Co3Ni2AgIn2 (R3m)

Co3Ni2AgIn2 was derived from Pd3Au2AgIn2 (R3m; itself made from Pd2AuIn by substitution) by replacing Au by Ni, then replacing Pd by Co.

We optimised the atoms and lattice with plane-wave r2SCAN, keeping the symmetry. For comparison we relaxed it with the hybrid HSE06 and PBEsol.

Computing times, on virtual CPUs of a shared AMD EPYC server
Method | k-points | One run
r2SCAN | 11×11×11 | 2.4 min on 4 CPUs
PBEsol | 11×11×11 | 2.7 min on 2 CPUs
r2SCAN+rVV10 | 11×11×11 | 3.6 min on 2 CPUs
HSE06 | 9×9×9 | 2.9 min on 16 CPUs
PBEsol+DMFT (w2dynamics) | 10×10×10 | not given
One run is the wall time to compute the 8-atom cell from scratch, at fixed geometry with those k-points, plus any analysis of its bands, orbitals and charges, which differs between methods. DMFT's k-points and times are for primitive cells, which can have fewer atoms, and one run covers its bands and all the iterations of its loop.

A machine-learned potential finds that this structure, once disturbed, distorts and gains at least 78 meV per atom. r2SCAN tends to overstate a metal's moments. HSE06 tends to make a metal's bands too wide and its moments too large, so a GGA is often nearer to measurement. The density of states is a broadened average over interpolated bands, and can be 20% or more from the value at the Fermi level itself. Bulk Co3Ni2AgIn2 was computed with parallel spins. At its relaxed geometry under PBEsol, one antiparallel start ends within 15 meV per magnetic atom, so the true order is left open. That test may not hold for r2SCAN, which finds much larger moments.

The crystal is trigonal (R3m). Its primitive cell in POSCAR format:
Co3Ni2AgIn2
1.0
-4.2924 0 0
2.1462 -3.7174 0
2.1462 1.2391 7.1223
Co Ag In Ni
3 1 2 2
Direct
0.2506 0.6253 0.8759
0.7512 0.8756 0.6267
0.7564 0.3782 0.1346
0.2488 0.1244 0.3731
0.9935 0.9967 0.9902
0.0113 0.5057 0.517
0.5121 0.256 0.7681
0.4761 0.7381 0.2142

Property | r2SCAN | HSE06 | PBEsol
Formation energy (eV/atom) | 0.215 | −0.019 | 0.233
Spin moment per atom (μB) | 0.78 | 0.93 | 0.55
Volume per atom (Å³) | 14.21 | 15.04 | 13.46
Density of states at E_F (states/eV per atom) | 0.74 | 0.28 | 1.30

It has no band gap in r2SCAN, and the states at the Fermi level are mainly Co d and Ni d. It has none in HSE06 either. Dynamical mean-field theory (PBEsol+DMFT in w2dynamics; U = 7.3 eV and J = 0.88 eV on Co d; U = 8.5 eV and J = 0.93 eV on Ni d) describes the paramagnet at 600 K. Such results depend on U and J. The paramagnet is a metal whose quasiparticles are damped, so its mass enhancement is rough. It has a mass enhancement of 3.4 and unscreened d moments of up to 1.2 μB.

At 0 K, the machine-learned potential SevenNet-0 finds a vibration that is very soft or unstable. In r2SCAN it is unstable against its elements.